Computed properties of TiTa2Ru6Al3 (P-3m1)

The starting structure is that of TaRu2Al (Fm-3m), with 1/3 of the Ta replaced by Ti in one ordered arrangement.

We optimised the atoms and lattice with plane-wave r2SCAN in our DFT code, keeping the symmetry. For comparison we relaxed it with PBEsol (our DFT code), the machine-learned potential PET-OMat-S and the hybrid HSE06 (our DFT code).

Computing times, on virtual CPUs of a shared AMD EPYC server
Method | k-points | One run
r2SCAN (our DFT code) | 9×9×3 | 56 s on 1 CPU
r2SCAN (VASP) | 9×9×3 | not given
PBEsol (our DFT code) | 9×9×3 | 24 s on 1 CPU
r2SCAN+SOC (our DFT code) | 9×9×3 | 53 s on 4 CPUs
HSE06 (our DFT code) | 9×9×3 | 43 s on 8 CPUs
PET-OMat-S | n/a | under 1 s on 1 CPU
One run is the wall time to compute the 12-atom cell from scratch, at fixed geometry with those k-points, plus any analysis of its bands, orbitals and charges, which differs between methods.

HSE06 tends to make a metal's bands too wide and its moments too large, so a GGA is often nearer to measurement. The density of states is a broadened average over interpolated bands, and can be 20% or more from the value at the Fermi level itself.

Method | Formation energy (eV/atom) | Bulk modulus (GPa) | Density of states within 0.4 eV of E_F (states/eV per atom) | Shear modulus (GPa)
r2SCAN | −0.842 | n/a | 0.49 | n/a
PBEsol | −0.732 | 248 | 0.50 | 120
PET-OMat-S | −0.742 | 222 | n/a | 107
HSE06 | −1.014 | n/a | 0.38 | n/a

At 0 K, PBEsol finds no imaginary vibration at the zone centre.

The crystal is trigonal (P-3m1). Its primitive cell in fractional coordinates:
a, b, c = 4.327, 4.327, 10.591 Å; α, β, γ = 90°, 90°, 120°
Al 0 0 0.5
Al 0.6667 0.3333 0.1628
Al 0.3333 0.6667 0.8372
Ti 0 0 0
Ru 0.3333 0.6667 0.5835
Ru 0.6667 0.3333 0.4165
Ru 0 0 0.2496
Ru 0.3333 0.6667 0.0829
Ru 0.6667 0.3333 0.9171
Ru 0 0 0.7504
Ta 0.6667 0.3333 0.6694
Ta 0.3333 0.6667 0.3306